Relaxed structures: Zn4SSeTe2

In Zn4SSeTe2, one Se atom in 4 was replaced by O, Cl or Sb. All runs used one cell of 32 atoms, in which the atoms and the lattice relaxed.

Zn4SSeTe2 (I-4), relaxed in vdW-DF3-opt1 (Quantum ESPRESSO):
{"group": "I-4", "cell": {"a": 5.799, "c": 11.548}, "sites": [["S", "2d", 0, 0.5, 0.75], ["Se", "2b", 0, 0, 0.5], ["Te", "2a", 0, 0, 0], ["Te", "2c", 0, 0.5, 0.25], ["Zn", "8g", 0.2171, 0.2588, 0.6283]]}

O substituting for Se in Zn4SSeTe2 (I-4), 1 in 4, relaxed in r2SCAN (VASP):
{"group": "I-4", "cell": {"a": 8.151, "c": 22.827}, "sites": [["O", "2b", 0, 0, 0.5], ["S", "8g", 0.2393, 0.2415, 0.6211], ["Se", "2a", 0, 0, 0], ["Se", "2c", 0, 0.5, 0.25], ["Se", "2d", 0, 0.5, 0.75], ["Te", "4e", 0, 0, 0.2441], ["Te", "4f", 0, 0.5, 0.5017], ["Te", "8g", 0.2441, 0.7558, 0.6222], ["Zn", "8g", 0.0144, 0.2036, 0.5537], ["Zn", "8g", 0.021, 0.7423, 0.313], ["Zn", "8g", 0.0224, 0.2417, 0.0642], ["Zn", "8g", 0.0235, 0.7301, 0.8189]]}

O substituting for Se in Zn4SSeTe2 (I-4), 1 in 4, relaxed in PBEsol (VASP):
{"group": "I-4", "cell": {"a": 8.106, "c": 22.637}, "sites": [["O", "2b", 0, 0, 0.5], ["S", "8g", 0.2391, 0.2408, 0.621], ["Se", "2a", 0, 0, 0], ["Se", "2c", 0, 0.5, 0.25], ["Se", "2d", 0, 0.5, 0.75], ["Te", "4e", 0, 0, 0.2435], ["Te", "4f", 0, 0.5, 0.5022], ["Te", "8g", 0.2438, 0.7558, 0.6221], ["Zn", "8g", 0.0151, 0.2034, 0.5537], ["Zn", "8g", 0.0209, 0.743, 0.3127], ["Zn", "8g", 0.0221, 0.242, 0.0642], ["Zn", "8g", 0.0239, 0.7296, 0.8193]]}

Cl substituting for Se in Zn4SSeTe2 (I-4), 1 in 4, relaxed in r2SCAN (VASP):
{"group": "I-4", "cell": {"a": 8.258, "c": 23.424}, "sites": [["Cl", "2b", 0, 0, 0.5], ["S", "8g", 0.2475, 0.2492, 0.1254], ["Se", "2a", 0, 0, 0], ["Se", "2c", 0, 0.5, 0.25], ["Se", "2d", 0, 0.5, 0.75], ["Te", "4e", 0, 0, 0.251], ["Te", "4f", 0, 0.5, 0.0008], ["Te", "8g", 0.2488, 0.7497, 0.1255], ["Zn", "8g", 0.0196, 0.2362, 0.0642], ["Zn", "8g", 0.0201, 0.7397, 0.8133], ["Zn", "8g", 0.0206, 0.2492, 0.5677], ["Zn", "8g", 0.0208, 0.7377, 0.3139]]}

Cl substituting for Se in Zn4SSeTe2 (I-4), 1 in 4, relaxed in PBEsol (VASP):
{"group": "I-4", "cell": {"a": 8.207, "c": 23.239}, "sites": [["Cl", "2b", 0, 0, 0.5], ["S", "8g", 0.2484, 0.2491, 0.1252], ["Se", "2a", 0, 0, 0], ["Se", "2c", 0, 0.5, 0.25], ["Se", "2d", 0, 0.5, 0.75], ["Te", "4e", 0, 0, 0.2507], ["Te", "4f", 0, 0.5, 0.0009], ["Te", "8g", 0.2482, 0.7491, 0.1256], ["Zn", "8g", 0.0195, 0.2481, 0.5674], ["Zn", "8g", 0.02, 0.7393, 0.8135], ["Zn", "8g", 0.0203, 0.2362, 0.0642], ["Zn", "8g", 0.022, 0.738, 0.3139]]}

Cl substituting for Se in Zn4SSeTe2 (I-4), 1 in 4, relaxed in vdW-DF3-opt1 (Quantum ESPRESSO):
{"group": "I-4", "cell": {"a": 8.218, "c": 23.285}, "sites": [["Cl", "2b", 0, 0, 0.5], ["S", "8g", 0.2485, 0.2493, 0.1252], ["Se", "2a", 0, 0, 0], ["Se", "2c", 0, 0.5, 0.25], ["Se", "2d", 0, 0.5, 0.75], ["Te", "4e", 0, 0, 0.2506], ["Te", "4f", 0, 0.5, 0.001], ["Te", "8g", 0.2482, 0.7489, 0.1256], ["Zn", "8g", 0.0196, 0.248, 0.5673], ["Zn", "8g", 0.0204, 0.7387, 0.8136], ["Zn", "8g", 0.0206, 0.2358, 0.0642], ["Zn", "8g", 0.0224, 0.7377, 0.3137]]}

Sb substituting for Se in Zn4SSeTe2 (I-4), 1 in 4, spin-polarized, relaxed in r2SCAN (VASP):
{"group": "I-4", "cell": {"a": 8.216, "c": 23.635}, "sites": [["S", "8g", 0.2445, 0.2459, 0.127], ["Sb", "2b", 0, 0, 0.5], ["Se", "2a", 0, 0, 0], ["Se", "2c", 0, 0.5, 0.25], ["Se", "2d", 0, 0.5, 0.75], ["Te", "4e", 0, 0, 0.2531], ["Te", "4f", 0, 0.5, 0.5006], ["Te", "8g", 0.2467, 0.2469, 0.8737], ["Zn", "8g", 0.0193, 0.7425, 0.8118], ["Zn", "8g", 0.0197, 0.2376, 0.0639], ["Zn", "8g", 0.02, 0.7356, 0.3147], ["Zn", "8g", 0.0233, 0.2434, 0.5691]]}

Sb substituting for Se in Zn4SSeTe2 (I-4), 1 in 4, spin-polarized, relaxed in PBEsol (VASP):
{"group": "I-4", "cell": {"a": 8.161, "c": 23.483}, "sites": [["S", "8g", 0.2439, 0.2454, 0.127], ["Sb", "2b", 0, 0, 0.5], ["Se", "2a", 0, 0, 0], ["Se", "2c", 0, 0.5, 0.25], ["Se", "2d", 0, 0.5, 0.75], ["Te", "4e", 0, 0, 0.2536], ["Te", "4f", 0, 0.5, 0.5008], ["Te", "8g", 0.2466, 0.2468, 0.8738], ["Zn", "8g", 0.0192, 0.7431, 0.8115], ["Zn", "8g", 0.0199, 0.2378, 0.0637], ["Zn", "8g", 0.0204, 0.7351, 0.315], ["Zn", "8g", 0.0238, 0.2435, 0.5693]]}
